Relaxed structures: Cu2ZnSnSe4

In Cu2ZnSnSe4, every Zn atom was replaced by Mg, Ca, Cd or Hg. Each began in the structure of Cu2ZnSnSe4, and the atoms and the lattice relaxed within its symmetry.

Cu2MgSnSe4 (I-42m), relaxed in PBEsol (GPAW):
{"group": "I-42m", "cell": {"a": 5.778, "c": 11.353}, "sites": [["Cu", "4d", 0, 0.5, 0.25], ["Mg", "2a", 0, 0, 0], ["Se", "8i", 0.2498, 0.2498, 0.3608], ["Sn", "2b", 0, 0, 0.5]]}

Cu2HgSnSe4 (I-42m), relaxed in PBEsol (GPAW):
{"group": "I-42m", "cell": {"a": 5.829, "c": 11.427}, "sites": [["Cu", "4d", 0, 0.5, 0.25], ["Hg", "2a", 0, 0, 0], ["Se", "8i", 0.2441, 0.2441, 0.357], ["Sn", "2b", 0, 0, 0.5]]}

Cu2CdSnSe4 (I-42m), held on the lattice of Cu2ZnSnSe4, relaxed in PBEsol (GPAW):
{"group": "I-42m", "cell": {"a": 5.665, "c": 11.33}, "sites": [["Cd", "2a", 0, 0, 0], ["Cu", "4d", 0, 0.5, 0.25], ["Se", "8i", 0.247, 0.247, 0.3584], ["Sn", "2b", 0, 0, 0.5]]}
